Computed properties of Mn2SbCl (P4mm)

This crystal was modelled from Mn2AsCl (P4mm; itself made from FeSe by substitution) by replacing As by Sb.

Structure relaxed by rev-vdW-DF2 in the program VASP.

Computing times, on virtual CPUs of a shared server
Method | k-points | One run
rev-vdW-DF2 (VASP) | 9×9×4 | 2.5 min on 8 CPUs
TPSS (VASP) | 9×9×4 | 30 min on 4 CPUs
One run is the wall time to compute the 8-atom cell from scratch, at fixed geometry with those k-points, plus any analysis of its bands, orbitals and charges, which differs between methods.

A machine-learned potential finds that this structure, once disturbed, distorts and gains at least 72 meV per atom. The formation energy's elemental references include antiferromagnetic fcc Mn. Bulk Mn2SbCl was computed with one antiparallel order, which can lower its symmetry. At its relaxed geometry under rev-vdW-DF2, the parallel order ends about 320 meV per magnetic atom higher, and no other order was tried.

Property | rev-vdW-DF2
Formation energy (eV/atom) | −0.040
Volume per atom (Å³) | 22.39

It has no band gap in rev-vdW-DF2, and the states at the Fermi level are mainly Mn d.

Tetragonal, P4mm (No. 99), with a = 3.933 Å, c = 5.791 Å
Cl 1a (0, 0, 0.740)
Mn 2c (0, 1/2, 0.985)
Sb 1b (1/2, 1/2, 0.291)